Relaxed structures: WMoSe2Te2

One point defect at a time was put into WMoSe2Te2: W vacancy; Se-on-W antisite. The perfect cell has 24 atoms. Its lattice was held, and the atoms relaxed.

A neutral W vacancy in WMoSe2Te2 (P-6m2), 24-atom cell, relaxed in rev-vdW-DF2 (VASP):
{"group": "P-6m2", "cell": {"a": 6.836, "c": 13.547}, "sites": [["Mo", "1d", "1/3", "2/3", 0.5], ["Mo", "3k", 0.3339, 0.167, 0.5], ["Se", "2i", "2/3", "1/3", 0.3786], ["Se", "6n", 0.166, 0.332, 0.3792], ["Te", "2h", "1/3", "2/3", 0.1583], ["Te", "6n", 0.3346, 0.1673, 0.1277], ["W", "3j", 0.1917, 0.3834, 0]]}

A neutral Se-on-W antisite in WMoSe2Te2 (P-6m2), 24-atom cell, spin-polarized, relaxed in rev-vdW-DF2 (VASP):
{"group": "Amm2", "cell": {"a": 13.547, "b": 6.836, "c": 11.84}, "sites": [["Mo", "2b", 0.5, 0, 0.3365], ["Mo", "2b", 0.5, 0, 0.8338], ["Mo", "4e", 0.5, 0.2496, 0.5843], ["Se", "2a", 0, 0, 0.9309], ["Se", "4c", 0.3779, 0, 0.502], ["Se", "4c", 0.3796, 0, 0.0008], ["Se", "8f", 0.38, 0.2467, 0.2513], ["Te", "4c", 0.1191, 0, 0.3397], ["Te", "4c", 0.1736, 0, 0.8042], ["Te", "8f", 0.1437, 0.2427, 0.0866], ["W", "2a", 0, 0, 0.53], ["W", "4d", 0, 0.1994, 0.7477]]}
